Computed properties of PdZrWSe6 (Cm)

The starting structure is that of Ta2PdS6 (C2/m), with Ta replaced by equal parts of Zr and W and S replaced by Se in one ordered arrangement.

How was it computed?
Structure relaxed by r2SCAN+D3(BJ) in our DFT code. Relaxed separately: rVV10 (our DFT code).

Computing times, on virtual CPUs of a shared AMD EPYC server
Method | k-points | One run
r2SCAN+D3(BJ) (our DFT code) | 9×9×9 | 4.6 min on 2 CPUs
r2SCAN+D3(BJ) (VASP) | 9×9×9 | not given
rVV10 (our DFT code) | 9×9×9 | 2.2 min on 2 CPUs
r2SCAN+SOC (our DFT code) | 9×9×9 | 3 min on 8 CPUs
HSE06+D3(BJ) (our DFT code) | 9×9×9 | 2.5 min on 16 CPUs
HSEsol (our DFT code) | 9×9×9 | 2.6 min on 16 CPUs
One run is the wall time to compute the 9-atom cell from scratch, at fixed geometry with those k-points, plus any analysis of its bands, orbitals and charges, which differs between methods.

The density of states is a broadened average over interpolated bands, and can be 20% or more from the value at the Fermi level itself.

Where are the atoms?
The crystal is monoclinic (Cm). Its primitive cell in POSCAR format:
PdZrWSe6
1.0
0 -3.412 0
-6.1795 1.706 -0.0851
-1.6249 1.706 -9.4547
Se Zr Pd W
6 1 1 1
Direct
0.6514 0.7747 0.5282
0.0094 0.7783 0.2404
0.9992 0.2351 0.7633
0.3343 0.222 0.4465
0.7843 0.6798 0.8888
0.2209 0.3117 0.13
0.3177 0.9232 0.7121
0.0043 0.0051 0.0035
0.6786 0.0701 0.2871

What does the calculation predict?
Formation energy (eV/atom): r2SCAN+D3(BJ) gives −0.720, rVV10 gives −0.576
Volume per atom (Å³): r2SCAN+D3(BJ) gives 22.10, rVV10 gives 23.04
Bulk modulus (GPa): rVV10 gives 42
Density of states at E_F (states/eV per atom): r2SCAN+D3(BJ) gives 0.21, rVV10 gives 0.26
Shear modulus (GPa): rVV10 gives 17
Highest phonon at Γ (cm⁻¹): rVV10 gives 248

It has no band gap in r2SCAN+D3(BJ), and the states at the Fermi level are mainly Se p and W d. It has none in HSE06+D3(BJ) or HSEsol either.

What is known of its stability?
At 0 K, rVV10 finds no imaginary vibration at the zone centre.